Monoclinic PdPt3Se4 from first principles

This crystal was derived from PdTe (P63/mmc) by replacing 75% of the Pd by Pt in an ordered pattern, then replacing Te by Se.

How was it computed?
The geometry is from PBEsol (our DFT code, 420 eV cutoff) under symmetry constraints.

Computing times, on virtual CPUs of a shared AMD EPYC server
Method | k-points | One run
PBEsol (our DFT code) | 9×9×9 | 3.1 min on 1 CPU
One run is the wall time to compute the 8-atom cell from scratch, at fixed geometry with those k-points, plus any analysis of its bands, orbitals and charges, which differs between methods.

A machine-learned potential finds that this structure, once disturbed, distorts and gains at least 81 meV per atom. The density of states is a broadened average over interpolated bands, and can be 20% or more from the value at the Fermi level itself.

Where are the atoms?
The crystal is monoclinic (C2/m). Its primitive cell in POSCAR format:
PdPt3Se4
1.0
3.8036 0 0
-1.9018 4.0234 5.8842
-1.9018 -3.0435 5.2306
Pt Pd Se
3 1 4
Direct
0 0 0
0.2504 0.2532 0.2477
0.7496 0.7468 0.7523
0.5 0.5 0.5
0.1346 0.4816 0.7877
0.6319 0.9759 0.288
0.8654 0.5184 0.2123
0.3681 0.0241 0.712

What does the calculation predict?
Formation energy (eV/atom): PBEsol gives −0.143
Volume per atom (Å³): PBEsol gives 18.52
Density of states at E_F (states/eV per atom): PBEsol gives 0.50
Highest phonon at Γ (cm⁻¹): PBEsol gives 221

It has no band gap in PBEsol, and the states at the Fermi level are mainly Se p and Pt d. Local-orbital PBEsol in the program SIESTA has no result, as its relaxation didn't settle in 14 steps. r2SCAN in our DFT code has no result, as it relaxes the crystal to another structure.

What is known of its stability?
At 0 K, PBEsol finds it unstable against strain, though PBEsol in the program VASP finds no imaginary vibration at the zone centre.